Ba3Ga2 (C2/c)

The starting structure is a calculated one, made by putting other elements into a structure from the Materials Project or the Crystallography Open Database and relaxing it with the learned potential PET-OMat.

The geometry is from r2SCAN (our DFT code, 500 eV cutoff) under symmetry constraints. Single-point runs followed with the hybrid HSE06 (our DFT code). Values from PBEsol (our DFT code) and the machine-learned potential PET-OMat-S follow a separate relaxation.

Computing times, on virtual CPUs of a shared AMD EPYC server
Method | k-points | One run
r2SCAN (our DFT code) | 5×5×4 | 95 s on 1 CPU
r2SCAN (GPAW) | 5×5×4 | not given
PBEsol (our DFT code) | 5×5×4 | 52 s on 1 CPU
r2SCAN+SOC (our DFT code) | 5×5×4 | 96 s on 2 CPUs
HSE06 (our DFT code) | 5×5×4 | 94 s on 6 CPUs
PET-OMat-S | n/a | under 1 s on 1 CPU
One run is the wall time to compute the 10-atom cell from scratch, at fixed geometry with those k-points, plus any analysis of its bands, orbitals and charges, which differs between methods.

HSE06 tends to make a metal's bands too wide and its moments too large, so a GGA is often nearer to measurement. The density of states is a broadened average over interpolated bands, and can be 20% or more from the value at the Fermi level itself.

Property | Method and value
Formation energy (eV/atom) | r2SCAN gives −0.403, PBEsol gives −0.345, PET-OMat-S gives −0.303
Volume per atom (Å³) | r2SCAN gives 36.95, PBEsol gives 34.72, PET-OMat-S gives 37.74
Bulk modulus (GPa) | PBEsol gives 23, PET-OMat-S gives 19
Density of states at E_F (states/eV per atom) | r2SCAN gives 0.55, HSE06 gives 0.44, PBEsol gives 0.67
Shear modulus (GPa) | PBEsol gives 9, PET-OMat-S gives 7
Debye temperature from elasticity (K) | PBEsol gives 132, PET-OMat-S gives 123

It has no band gap in r2SCAN, and the states at the Fermi level are mainly Ga p and Ba d. It has none in HSE06 either.

At 0 K, PBEsol finds no imaginary vibration at the zone centre.

data_Ba3Ga2
_symmetry_space_group_name_H-M 'C2/c'
_symmetry_Int_Tables_number 15
_cell_length_a 9.012
_cell_length_b 9.179
_cell_length_c 9.42
_cell_angle_alpha 90
_cell_angle_beta 108.49
_cell_angle_gamma 90
loop_
_atom_site_label
_atom_site_fract_x
_atom_site_fract_y
_atom_site_fract_z
Ga1 0.0916 0.2098 0.6722
Ba1 0 0.16 0.25
Ba2 0.2953 0.0381 0.0386